Relaxed structures: Ag3Cu2Al3

Films of Ag3Cu2Al3 with (11-20) faces were cut to different thicknesses. Each has the bulk's composition, and bare surfaces. The in-plane lattice was held at the bulk's, and all atoms relaxed.

Ag3Cu2Al3 (R3m), relaxed in PBEsol:
{"group": "R3m", "cell": {"a": 2.814, "c": 52.963}, "sites": [["Ag", "3a", 0, 0, 0.1229], ["Ag", "3a", 0, 0, 0.2482], ["Ag", "3a", 0, 0, 0.5013], ["Al", "3a", 0, 0, 0.0014], ["Al", "3a", 0, 0, 0.3789], ["Al", "3a", 0, 0, 0.6241], ["Cu", "3a", 0, 0, 0.7489], ["Cu", "3a", 0, 0, 0.8744]]}

The (11-20) surface of Ag3Cu2Al3 (R3m), 4.2 Å film, relaxed in r2SCAN:
24
Lattice="17.7149 0.0169 0 -0.458 4.8872 0 0 0 15.8302" pbc="T T F"
Ag 9.013 0.22 6.511
Al 15.466 0.78 6.463
Al -0.175 2.413 6.484
Ag 6.116 2.819 6.51
Al 1.925 4.034 6.473
Ag 12.935 3.979 6.471
Cu 4.209 0.788 6.722
Cu 10.915 2.123 6.758
Ag 6.545 0.386 7.915
Ag 13.201 1.519 7.915
Al 2.147 1.611 7.915
Ag 8.587 2.659 7.915
Al 15.206 3.224 7.915
Cu 3.926 3.32 7.915
Cu 10.728 4.5 7.915
Al -0.408 4.85 7.915
Cu 4.209 0.788 9.108
Cu 10.915 2.123 9.073
Ag 9.013 0.22 9.319
Al -0.175 2.413 9.346
Ag 6.116 2.819 9.32
Al 15.466 0.78 9.367
Al 1.925 4.034 9.357
Ag 12.935 3.979 9.359

The (11-20) surface of Ag3Cu2Al3 (R3m), 4.2 Å film, relaxed in PBEsol:
24
Lattice="17.7295 0.0301 0 -0.4547 4.8518 0 0 0 15.8302" pbc="T T F"
Ag 8.999 0.156 6.535
Al 15.454 0.771 6.453
Al -0.177 2.409 6.475
Ag 6.155 2.869 6.533
Ag 12.938 3.916 6.496
Al 1.949 4.049 6.461
Cu 4.229 0.859 6.726
Cu 10.922 2.05 6.759
Ag 6.546 0.45 7.915
Ag 13.206 1.477 7.915
Al 2.155 1.646 7.915
Ag 8.613 2.582 7.915
Al 15.201 3.195 7.915
Cu 3.953 3.355 7.915
Cu 10.728 4.424 7.915
Al -0.409 4.826 7.915
Cu 4.229 0.859 9.104
Cu 10.922 2.05 9.071
Ag 8.999 0.156 9.296
Ag 6.155 2.869 9.297
Ag 12.938 3.916 9.334
Al 15.454 0.771 9.377
Al -0.177 2.409 9.355
Al 1.949 4.049 9.369

The (11-20) surface of Ag3Cu2Al3 (R3m), 5.7 Å film, relaxed in r2SCAN:
32
Lattice="17.7149 0.0169 0 -0.458 4.8872 0 0 0 17.2453" pbc="T T F"
Ag 8.975 0.139 6.55
Al 15.453 0.749 6.503
Al -0.18 2.446 6.543
Ag 6.171 2.889 6.531
Ag 12.932 3.859 6.507
Al 1.936 4.125 6.526
Cu 4.166 0.932 6.908
Cu 10.935 1.986 6.925
Al 0.045 0.006 7.837
Ag 13.234 1.405 7.805
Ag 8.635 2.583 7.843
Al 15.211 3.18 7.84
Cu 3.948 3.421 7.811
Ag 6.481 0.445 7.856
Al 2.131 1.749 7.893
Cu 10.724 4.413 7.888
Ag 8.864 0.139 9.402
Al 15.44 0.736 9.405
Cu 4.177 0.977 9.434
Cu 10.953 1.969 9.357
Al -0.184 2.45 9.408
Ag 6.252 2.889 9.389
Ag 13.005 3.848 9.44
Al 1.902 4.192 9.353
Cu 3.937 3.375 10.337
Cu 10.706 4.43 10.32
Al 0.049 0.003 10.702
Ag 6.4 0.445 10.715
Ag 13.161 1.415 10.738
Al 2.165 1.682 10.719
Ag 8.746 2.583 10.695
Al 15.224 3.193 10.742

The (11-20) surface of Ag3Cu2Al3 (R3m), 5.7 Å film, relaxed in PBEsol:
32
Lattice="17.7295 0.0301 0 -0.4547 4.8518 0 0 0 17.2453" pbc="T T F"
Al 15.439 0.727 6.48
Al -0.182 2.433 6.519
Ag 12.93 3.808 6.535
Al 1.957 4.139 6.516
Ag 8.965 0.121 6.578
Ag 6.207 2.9 6.566
Cu 4.197 0.974 6.916
Cu 10.94 1.95 6.93
Al 0.038 0.009 7.849
Ag 13.237 1.373 7.816
Al 15.202 3.147 7.837
Cu 3.974 3.438 7.817
Ag 6.496 0.474 7.871
Al 2.145 1.766 7.887
Ag 8.654 2.549 7.86
Cu 10.725 4.367 7.89
Ag 8.881 0.123 9.385
Al 15.429 0.721 9.409
Cu 4.201 1.012 9.428
Cu 10.953 1.941 9.355
Al -0.189 2.435 9.397
Ag 6.269 2.9 9.374
Ag 13.01 3.799 9.429
Al 1.917 4.192 9.358
Cu 3.97 3.4 10.329
Cu 10.712 4.376 10.315
Al 0.045 0.007 10.726
Ag 6.434 0.474 10.679
Ag 13.157 1.382 10.71
Al 2.185 1.713 10.73
Ag 8.738 2.547 10.667
Al 15.212 3.153 10.765

The (11-20) surface of Ag3Cu2Al3 (R3m), 7.1 Å film, relaxed in r2SCAN:
40
Lattice="17.7149 0.0169 0 -0.458 4.8872 0 0 0 18.6604" pbc="T T F"
Ag 9.018 0.116 6.521
Al 15.472 0.623 6.517
Ag 6.127 2.959 6.522
Ag 12.935 3.779 6.484
Al -0.172 2.425 6.582
Al 1.925 4.24 6.567
Cu 4.18 1.009 6.876
Cu 10.916 2 6.941
Ag 6.515 0.52 7.847
Ag 13.226 1.319 7.831
Al 2.13 1.788 7.904
Ag 8.607 2.565 7.864
Al 15.224 3.106 7.861
Cu 3.935 3.528 7.947
Al -0.404 4.864 7.9
Cu 10.703 4.376 7.991
Ag 8.924 0.113 9.33
Al 15.472 0.622 9.33
Cu 4.215 1.094 9.33
Cu 10.937 1.91 9.33
Al -0.182 2.427 9.33
Ag 6.176 2.977 9.33
Ag 12.932 3.756 9.33
Al 1.937 4.263 9.33
Cu 3.935 3.528 10.714
Cu 10.703 4.376 10.669
Ag 6.515 0.52 10.813
Ag 13.226 1.319 10.829
Al 2.13 1.788 10.756
Ag 8.607 2.565 10.796
Al 15.224 3.106 10.8
Al -0.404 4.864 10.76
Cu 10.916 2 11.719
Cu 4.18 1.009 11.784
Ag 9.018 0.116 12.139
Al 15.472 0.623 12.143
Al -0.172 2.425 12.078
Ag 6.127 2.959 12.138
Al 1.925 4.24 12.093
Ag 12.935 3.779 12.176

The (11-20) surface of Ag3Cu2Al3 (R3m), 7.1 Å film, relaxed in PBEsol:
40
Lattice="17.7295 0.0301 0 -0.4547 4.8518 0 0 0 18.6604" pbc="T T F"
Al 15.452 0.605 6.488
Al -0.174 2.413 6.547
Ag 12.919 3.734 6.516
Al 1.961 4.249 6.545
Ag 9.002 0.098 6.561
Ag 6.168 2.969 6.56
Cu 4.215 1.057 6.886
Cu 10.92 1.949 6.947
Ag 13.228 1.297 7.848
Al 15.211 3.078 7.833
Ag 6.526 0.544 7.873
Al 2.145 1.806 7.891
Ag 8.625 2.532 7.887
Al -0.406 4.831 7.873
Cu 3.963 3.538 7.952
Cu 10.708 4.327 8.001
Ag 8.931 0.1 9.33
Al 15.465 0.605 9.33
Cu 4.234 1.112 9.33
Cu 10.94 1.897 9.33
Al -0.191 2.414 9.33
Ag 6.197 2.979 9.33
Ag 12.945 3.72 9.33
Al 1.951 4.262 9.33
Cu 3.963 3.538 10.709
Cu 10.708 4.327 10.66
Ag 6.526 0.544 10.787
Ag 13.228 1.297 10.812
Al 2.145 1.806 10.77
Ag 8.625 2.532 10.773
Al 15.211 3.078 10.827
Al -0.406 4.831 10.787
Cu 10.92 1.949 11.713
Cu 4.215 1.057 11.775
Ag 9.002 0.098 12.099
Al -0.174 2.413 12.114
Ag 6.168 2.969 12.101
Ag 12.919 3.734 12.144
Al 1.961 4.249 12.115
Al 15.452 0.605 12.173
